Computed properties of Mg3NAs (Pnma)

Mg3NAs was derived from Ca3NAs (Pnma) by replacing Ca by Mg.

How was it computed?
Structure relaxed by PBEsol in the program VASP. Also run on that structure: the hybrid HSE06@PBE (GPAW). Relaxed separately: the machine-learned potential PET-OMat-S.

Computing times, on virtual CPUs of a shared server
Method | k-points | One run
PBEsol (VASP) | 3×2×3 | not given
HSE06@PBE (GPAW) | 2×1×2 | 2.2 min on 4 CPUs
PET-OMat-S | n/a | under 1 s on 1 CPU
One run is the wall time to compute the 20-atom cell from scratch, at fixed geometry with those k-points, plus any analysis of its bands, orbitals and charges, which differs between methods.

The relaxed crystal lies within 0.1 Å of the higher symmetry Imma. In a test of crystals so near a higher symmetry, about one in twenty had stopped over 1 meV per atom short of its minimum.

Where are the atoms?
The crystal is orthorhombic (Pnma). Its primitive cell in POSCAR format:
Mg3NAs
1.0
0 -5.9393 0
0 0 8.4173
-5.9551 0 0
N Mg As
4 12 4
Direct
0 0.5 0.5
0.5 0 0
0.5 0.5 0
0 0 0.5
0.4998 0.25 0.0297
0.9998 0.25 0.4703
0.0002 0.75 0.5297
0.5002 0.75 0.9703
0.2523 0.0152 0.7477
0.7523 0.4848 0.7523
0.2477 0.9848 0.2477
0.7477 0.5152 0.2523
0.7477 0.9848 0.2523
0.2477 0.5152 0.2477
0.7523 0.0152 0.7523
0.2523 0.4848 0.7477
0.9993 0.75 0.0006
0.4993 0.75 0.4994
0.5007 0.25 0.5006
0.0007 0.25 0.9994

Mg has 4 As at 2.80 to 3.15 and 2 N at 2.11 Å.

What does the calculation predict?
Property | Method and value
Band gap (eV) | PBEsol gives 1.48, HSE06@PBE gives 2.32
Formation energy (eV/atom) | PBEsol gives −0.804, PET-OMat-S gives −0.750
Volume per atom (Å³) | PBEsol gives 14.89, PET-OMat-S gives 15.33
Harmonic-mean electron mass (m_e) | PBEsol gives 0.187
Harmonic-mean hole mass (m_e) | PBEsol gives 0.21

In PBEsol the gap is direct; the valence edge is mainly As p and N p; the conduction edge is mainly As s and Mg s.

What is known of its stability?
At 0 K, PET-OMat-S finds it unstable, with imaginary vibration at the zone centre (down to 29i cm⁻¹).